Relaxed structures: CoAgCu

Hydrostatic pressure was applied to CoAgCu. The atoms and the lattice relaxed at each pressure.

CoAgCu (Imm2), at 9 GPa, spin-polarized, relaxed in PBEsol (VASP):
{"group": "Imm2", "cell": {"a": 2.589, "b": 3.535, "c": 8.044}, "sites": [["Ag", "2a", 0, 0, 0.6667], ["Co", "2a", 0, 0, 0.9905], ["Cu", "2a", 0, 0, 0.3428]]}
